Relaxed structures: HfSnSSe3

One point defect at a time was put into HfSnSSe3: Se vacancy (site 2 of 3); Hf vacancy; S-on-Hf antisite. The perfect cell has 24 atoms. Its lattice was held, and the atoms relaxed.

A neutral Se vacancy (site 2 of 3) in HfSnSSe3 (P3m1), 24-atom cell, relaxed in r2SCAN+D3(BJ) (VASP):
23
Lattice="3.7446 -6.4858 0 -7.4891 0 0 0 0 -12.2688" pbc="T T T"
Sn -3.519 -0.136 -11.816
Se -3.736 -4.334 -10.784
Se -0.166 -4.071 -10.733
Se -5.924 -1.072 -10.733
Se -1.907 -5.391 -7.666
Se 1.841 -5.398 -7.691
Se -3.771 -2.146 -7.691
Se -0.044 -2.142 -7.659
Hf -0.034 -6.472 -6.121
Hf 3.712 -6.471 -6.108
Hf -1.906 -3.231 -6.108
Hf 1.839 -3.229 -6.138
Se -3.784 -4.307 -4.569
Se -0.021 -4.312 -4.573
Se -5.643 -1.077 -4.573
Se -1.912 -1.064 -4.563
S -0.021 -2.156 -1.578
S -1.572 -5.584 -1.527
S 1.946 -5.414 -1.485
S -3.704 -2.23 -1.485
Sn -3.583 -6.398 -0.327
Sn -1.872 -3.435 -0.327
Sn 1.874 -3.25 -0.062

A neutral Se vacancy (site 2 of 3) in HfSnSSe3 (P3m1), 24-atom cell, relaxed in PBE+D3(BJ) (VASP):
23
Lattice="3.7352 -6.4695 0 -7.4704 0 0 0 0 -11.9904" pbc="T T T"
Sn -3.494 -0.145 -11.534
Se -3.726 -4.324 -10.481
Se -0.162 -4.064 -10.426
Se -5.904 -1.071 -10.426
Se 1.837 -5.386 -7.579
Se -3.76 -2.141 -7.579
Se -1.904 -5.376 -7.543
Se -0.05 -2.133 -7.533
Hf -0.035 -6.455 -5.982
Hf 3.701 -6.453 -5.962
Hf -1.904 -3.222 -5.962
Hf 1.835 -3.221 -6.005
Se -3.78 -4.293 -4.404
Se -0.017 -4.302 -4.413
Se -5.626 -1.078 -4.413
Se -1.911 -1.059 -4.398
S -0.017 -2.152 -1.601
S -1.556 -5.577 -1.534
S 1.926 -5.403 -1.507
S -3.7 -2.21 -1.507
Sn -3.578 -6.385 -0.321
Sn -1.867 -3.421 -0.321
Sn 1.867 -3.24 -0.065

A neutral Hf vacancy in HfSnSSe3 (P3m1), 24-atom cell, spin-polarized, relaxed in r2SCAN+D3(BJ) (VASP):
{"group": "P3m1", "cell": {"a": 7.489, "c": 12.269}, "sites": [["Hf", "3d", 0.5002, 0.0003, 0.4982], ["S", "1b", "1/3", "2/3", 0.125], ["S", "3d", 0.3336, 0.1668, 0.1241], ["Se", "1b", "1/3", "2/3", 0.627], ["Se", "1c", "2/3", "1/3", 0.3694], ["Se", "1c", "2/3", "1/3", 0.875], ["Se", "3d", 0.1666, 0.3333, 0.8762], ["Se", "3d", 0.1683, 0.3365, 0.3767], ["Se", "3d", 0.3336, 0.1668, 0.6187], ["Sn", "1a", 0, 0, 0.0064], ["Sn", "3d", 0.5, 0.0001, 0.0062]]}

A neutral Hf vacancy in HfSnSSe3 (P3m1), 24-atom cell, spin-polarized, relaxed in PBE+D3(BJ) (VASP):
{"group": "P3m1", "cell": {"a": 7.47, "c": 11.99}, "sites": [["Hf", "3d", 0.5001, 0.0001, 0.5001], ["S", "1b", "1/3", "2/3", 0.1286], ["S", "3d", 0.3341, 0.167, 0.1273], ["Se", "1b", "1/3", "2/3", 0.6335], ["Se", "1c", "2/3", "1/3", 0.3674], ["Se", "1c", "2/3", "1/3", 0.8655], ["Se", "3d", 0.1655, 0.3311, 0.3769], ["Se", "3d", 0.1663, 0.3326, 0.8688], ["Se", "3d", 0.3284, 0.1642, 0.6236], ["Sn", "1a", 0, 0, 0.0052], ["Sn", "3d", 0.0001, 0.5, 0.0043]]}

A neutral S-on-Hf antisite in HfSnSSe3 (P3m1), 24-atom cell, relaxed in r2SCAN+D3(BJ) (VASP):
{"group": "P3m1", "cell": {"a": 7.489, "c": 12.269}, "sites": [["Hf", "3d", 0.5033, 0.0066, 0.5041], ["S", "1a", 0, 0, 0.4757], ["S", "1b", "1/3", "2/3", 0.1263], ["S", "3d", 0.3343, 0.1671, 0.1246], ["Se", "1b", "1/3", "2/3", 0.6255], ["Se", "1c", "2/3", "1/3", 0.3732], ["Se", "1c", "2/3", "1/3", 0.876], ["Se", "3d", 0.1624, 0.3249, 0.3728], ["Se", "3d", 0.1669, 0.3337, 0.8779], ["Se", "3d", 0.3199, 0.1599, 0.6188], ["Sn", "1a", 0, 0, 0.0074], ["Sn", "3d", 0.5003, 0.0006, 0.0071]]}

A neutral S-on-Hf antisite in HfSnSSe3 (P3m1), 24-atom cell, relaxed in PBE+D3(BJ) (VASP):
{"group": "P3m1", "cell": {"a": 7.47, "c": 11.99}, "sites": [["Hf", "3d", 0.5033, 0.0066, 0.505], ["S", "1a", 0, 0, 0.4716], ["S", "1b", "1/3", "2/3", 0.132], ["S", "3d", 0.3348, 0.1674, 0.1297], ["Se", "1b", "1/3", "2/3", 0.6315], ["Se", "1c", "2/3", "1/3", 0.3694], ["Se", "1c", "2/3", "1/3", 0.8703], ["Se", "3d", 0.1643, 0.3286, 0.3678], ["Se", "3d", 0.1667, 0.3335, 0.8733], ["Se", "3d", 0.3159, 0.1579, 0.6223], ["Sn", "1a", 0, 0, 0.0083], ["Sn", "3d", 0.5004, 0.0009, 0.0075]]}
